Relaxed structures: Mo3VSe8

Shear strain was applied to Mo3VSe8 between [001] and [010]. The strain is the decrease of the right angle between them, in hundredths of a radian. Indices refer to the conventional cell of the ordered crystal (Pmm2). On the hexagonal axes of the simpler crystal in which V and Mo aren't told apart, [001] is of the type <10-10> and [010] is of the type <0001>. Only the atoms relaxed in the strained cells.

Mo3VSe8 (Pmm2), relaxed in PBE+D3(BJ) (GPAW):
{"group": "Pmm2", "cell": {"a": 3.279, "b": 12.503, "c": 5.686}, "sites": [["Mo", "1a", 0, 0, 0.834], ["Mo", "1b", 0, 0.5, 0.1676], ["Mo", "1c", 0.5, 0, 0.334], ["Se", "2g", 0, 0.1337, 0.167], ["Se", "2g", 0, 0.3713, 0.8269], ["Se", "2h", 0.5, 0.1336, 0.6675], ["Se", "2h", 0.5, 0.3684, 0.3384], ["V", "1d", 0.5, 0.5, 0.6649]]}

Mo3VSe8 (Pmm2), relaxed in optB88-vdW (CP2K):
{"group": "Pmm2", "cell": {"a": 3.355, "b": 13.117, "c": 5.818}, "sites": [["Mo", "1a", 0, 0, 0.8344], ["Mo", "1b", 0, 0.5, 0.1674], ["Mo", "1c", 0.5, 0, 0.3345], ["Se", "2g", 0, 0.1281, 0.1675], ["Se", "2g", 0, 0.377, 0.8261], ["Se", "2h", 0.5, 0.1281, 0.6679], ["Se", "2h", 0.5, 0.3738, 0.338], ["V", "1d", 0.5, 0.5, 0.6646]]}

Mo3VSe8 (Pmm2), +1.5% shear strain between [001] and [010], relaxed in r2SCAN+D3(BJ) (VASP):
{"group": "Pm", "cell": {"a": 5.737, "b": 3.306, "c": 12.829, "beta": 90.86}, "sites": [["Mo", "1a", 0.1655, 0, 0.4999], ["Mo", "1a", 0.8347, 0, 0], ["Mo", "1b", 0.3347, 0.5, 0], ["Se", "1a", 0.1637, 0, 0.8711], ["Se", "1a", 0.1719, 0, 0.1289], ["Se", "1a", 0.8218, 0, 0.3758], ["Se", "1a", 0.8296, 0, 0.6242], ["Se", "1b", 0.3339, 0.5, 0.3736], ["Se", "1b", 0.3416, 0.5, 0.6264], ["Se", "1b", 0.6641, 0.5, 0.8712], ["Se", "1b", 0.6722, 0.5, 0.1289], ["V", "1b", 0.6663, 0.5, 0.5]]}

Mo3VSe8 (Pmm2), +1.5% shear strain between [001] and [010], relaxed in PBE+D3(BJ) (GPAW):
{"group": "Pm", "cell": {"a": 5.686, "b": 3.279, "c": 12.502, "beta": 90.86}, "sites": [["Mo", "1a", 0.1671, 0, 0.4999], ["Mo", "1a", 0.8345, 0, 0], ["Mo", "1b", 0.3346, 0.5, 0], ["Se", "1a", 0.1634, 0, 0.8663], ["Se", "1a", 0.1717, 0, 0.1336], ["Se", "1a", 0.8223, 0, 0.3713], ["Se", "1a", 0.8303, 0, 0.6287], ["Se", "1b", 0.334, 0.5, 0.3684], ["Se", "1b", 0.3417, 0.5, 0.6316], ["Se", "1b", 0.664, 0.5, 0.8665], ["Se", "1b", 0.6722, 0.5, 0.1336], ["V", "1b", 0.6643, 0.5, 0.5001]]}

Mo3VSe8 (Pmm2), +1.5% shear strain between [001] and [010], relaxed in optB88-vdW (CP2K):
{"group": "Pm", "cell": {"a": 5.818, "b": 3.355, "c": 13.118, "beta": 90.86}, "sites": [["Mo", "1a", 0.1651, 0, 0.4999], ["Mo", "1a", 0.8351, 0, 0], ["Mo", "1b", 0.3351, 0.5, 0], ["Se", "1a", 0.1639, 0, 0.8718], ["Se", "1a", 0.1725, 0, 0.1281], ["Se", "1a", 0.8211, 0, 0.3766], ["Se", "1a", 0.8293, 0, 0.6234], ["Se", "1b", 0.3335, 0.5, 0.3742], ["Se", "1b", 0.3416, 0.5, 0.6258], ["Se", "1b", 0.6643, 0.5, 0.872], ["Se", "1b", 0.6728, 0.5, 0.1281], ["V", "1b", 0.6657, 0.5, 0.5]]}

Mo3VSe8 (Pmm2), +3% shear strain between [001] and [010], relaxed in r2SCAN+D3(BJ) (VASP):
{"group": "Pm", "cell": {"a": 5.738, "b": 3.306, "c": 12.83, "beta": 91.72}, "sites": [["Mo", "1a", 0.161, 0, 0.5], ["Mo", "1a", 0.8376, 0, 0.9999], ["Mo", "1b", 0.3376, 0.5, 0.9999], ["Se", "1a", 0.1624, 0, 0.8709], ["Se", "1a", 0.179, 0, 0.1288], ["Se", "1a", 0.8146, 0, 0.3755], ["Se", "1a", 0.8306, 0, 0.6247], ["Se", "1b", 0.3272, 0.5, 0.374], ["Se", "1b", 0.3428, 0.5, 0.6262], ["Se", "1b", 0.6628, 0.5, 0.8711], ["Se", "1b", 0.6792, 0.5, 0.1288], ["V", "1b", 0.6651, 0.5, 0.5001]]}

Mo3VSe8 (Pmm2), +3% shear strain between [001] and [010], relaxed in PBE+D3(BJ) (GPAW):
{"group": "Pm", "cell": {"a": 5.687, "b": 3.279, "c": 12.503, "beta": 91.72}, "sites": [["Mo", "1a", 0.1643, 0, 0.5], ["Mo", "1a", 0.8369, 0, 0], ["Mo", "1b", 0.337, 0.5, 0.9999], ["Se", "1a", 0.1616, 0, 0.8662], ["Se", "1a", 0.1784, 0, 0.1335], ["Se", "1a", 0.8158, 0, 0.3714], ["Se", "1a", 0.8318, 0, 0.6289], ["Se", "1b", 0.3276, 0.5, 0.3686], ["Se", "1b", 0.3431, 0.5, 0.6316], ["Se", "1b", 0.6623, 0.5, 0.8664], ["Se", "1b", 0.6788, 0.5, 0.1336], ["V", "1b", 0.6623, 0.5, 0.5002]]}

Mo3VSe8 (Pmm2), +3% shear strain between [001] and [010], relaxed in optB88-vdW (CP2K):
{"group": "Pm", "cell": {"a": 5.819, "b": 3.355, "c": 13.119, "beta": 91.72}, "sites": [["Mo", "1a", 0.1641, 0, 0.5], ["Mo", "1a", 0.837, 0, 0], ["Mo", "1b", 0.337, 0.5, 0.9999], ["Se", "1a", 0.1617, 0, 0.8718], ["Se", "1a", 0.1785, 0, 0.128], ["Se", "1a", 0.8155, 0, 0.3769], ["Se", "1a", 0.8315, 0, 0.6232], ["Se", "1b", 0.3275, 0.5, 0.3741], ["Se", "1b", 0.3434, 0.5, 0.626], ["Se", "1b", 0.6621, 0.5, 0.8719], ["Se", "1b", 0.6788, 0.5, 0.128], ["V", "1b", 0.6629, 0.5, 0.5001]]}

Mo3VSe8 (Pmm2), +4.5% shear strain between [001] and [010], relaxed in r2SCAN+D3(BJ) (VASP):
{"group": "Pm", "cell": {"a": 5.739, "b": 3.306, "c": 12.832, "beta": 92.58}, "sites": [["Mo", "1a", 0.1562, 0, 0.5002], ["Mo", "1a", 0.8425, 0, 0.9997], ["Mo", "1b", 0.3425, 0.5, 0.9996], ["Se", "1a", 0.1631, 0, 0.8706], ["Se", "1a", 0.1882, 0, 0.1286], ["Se", "1a", 0.8055, 0, 0.3758], ["Se", "1a", 0.8297, 0, 0.6249], ["Se", "1b", 0.3183, 0.5, 0.3742], ["Se", "1b", 0.3419, 0.5, 0.6264], ["Se", "1b", 0.6635, 0.5, 0.8708], ["Se", "1b", 0.6884, 0.5, 0.1286], ["V", "1b", 0.6601, 0.5, 0.5004]]}

Mo3VSe8 (Pmm2), +4.5% shear strain between [001] and [010], relaxed in PBE+D3(BJ) (GPAW):
{"group": "Pm", "cell": {"a": 5.687, "b": 3.279, "c": 12.505, "beta": 92.58}, "sites": [["Mo", "1a", 0.1602, 0, 0.5001], ["Mo", "1a", 0.8413, 0, 0.9998], ["Mo", "1b", 0.3414, 0.5, 0.9997], ["Se", "1a", 0.1618, 0, 0.8659], ["Se", "1a", 0.1871, 0, 0.1332], ["Se", "1a", 0.8073, 0, 0.3717], ["Se", "1a", 0.8315, 0, 0.629], ["Se", "1b", 0.3192, 0.5, 0.3687], ["Se", "1b", 0.3428, 0.5, 0.6318], ["Se", "1b", 0.6625, 0.5, 0.8662], ["Se", "1b", 0.6874, 0.5, 0.1334], ["V", "1b", 0.6576, 0.5, 0.5004]]}

Mo3VSe8 (Pmm2), +4.5% shear strain between [001] and [010], relaxed in optB88-vdW (CP2K):
{"group": "Pm", "cell": {"a": 5.819, "b": 3.355, "c": 13.121, "beta": 92.58}, "sites": [["Mo", "1a", 0.16, 0, 0.5001], ["Mo", "1a", 0.8406, 0, 0.9999], ["Mo", "1b", 0.3406, 0.5, 0.9998], ["Se", "1a", 0.161, 0, 0.8716], ["Se", "1a", 0.1864, 0, 0.1278], ["Se", "1a", 0.8076, 0, 0.3769], ["Se", "1a", 0.8319, 0, 0.6235], ["Se", "1b", 0.3198, 0.5, 0.3743], ["Se", "1b", 0.3439, 0.5, 0.6261], ["Se", "1b", 0.6615, 0.5, 0.8718], ["Se", "1b", 0.6867, 0.5, 0.128], ["V", "1b", 0.6598, 0.5, 0.5003]]}
